Crystal record: CoAlCl6 (C2/c)

CoAlCl6 was built from CoAlCl6 (C2) by rearranging the Al and Co atoms into a pattern of space group C2/c.

Structure relaxed by r2SCAN+rVV10 in the program VASP. Also run on that structure: the hybrid HSE06 (VASP). Relaxed separately: rev-vdW-DF2 (VASP).

Computing times, on virtual CPUs of a shared Intel Xeon server
Method | k-points | One run
r2SCAN+rVV10 (VASP) | 5×4×4 | 5.6 min on 16 CPUs
rev-vdW-DF2 (VASP) | 5×4×4 | 2.9 min on 6 CPUs
r2SCAN (VASP) | 5×4×4 | 7.8 min on 4 CPUs
SCAN+rVV10 (VASP) | 5×4×4 | 8.3 min on 4 CPUs
DSH (VASP) | 3×2×2 | 5.3 min on 12 CPUs
HSE06 (VASP) | 3×2×2 | 4.4 min on 12 CPUs
One run is the wall time to compute the 16-atom cell from scratch, at fixed geometry with those k-points, plus any analysis of its bands, orbitals and charges, which differs between methods. One run of DSH (VASP) leaves out the run for its permittivity.

The properties listed below are for a state with no moment on Co.

The crystal is monoclinic (C2/c). Its primitive cell in extended XYZ format, in Å:
16
Lattice="5.8112 0 0.0272 -0.985 -5.0324 -5.7093 -0.985 5.0324 -5.7093" pbc="T T T"
Al 1.921 3.324 -5.696
Al -0.985 -5.003 -5.709
Co -0.985 -1.654 -5.709
Co 1.921 -0.025 -5.696
Cl -0.156 -3.293 -4.405
Cl 2.75 1.614 -4.391
Cl 1.091 1.614 -7
Cl 3.997 -3.293 -6.987
Cl 3.793 -0.111 -6.933
Cl 1.891 -0.118 -1.324
Cl 1.95 -0.118 -10.067
Cl 0.048 -0.111 -4.458
Cl 0.03 3.472 -4.371
Cl 2.954 -1.568 -4.445
Cl 0.887 -1.568 -6.947
Cl 3.812 3.472 -7.02

Method | Band gap (eV) | Formation energy (eV/atom) | Volume per atom (Å³)
r2SCAN+rVV10 | 1.83 | −1.386 | 20.85
HSE06 | 3.43 | n/a | n/a
rev-vdW-DF2 | 1.21 | −1.263 | 20.94

In r2SCAN+rVV10 the valence edge is mainly Co d and Cl p; the conduction edge is mainly Co d and Cl p. The hybrid DSH in the program VASP disagrees on the band gap, giving 5.10 eV. PBEsol+DMFT in the program w2dynamics has no result, as it moved more charge than its fixed density allows.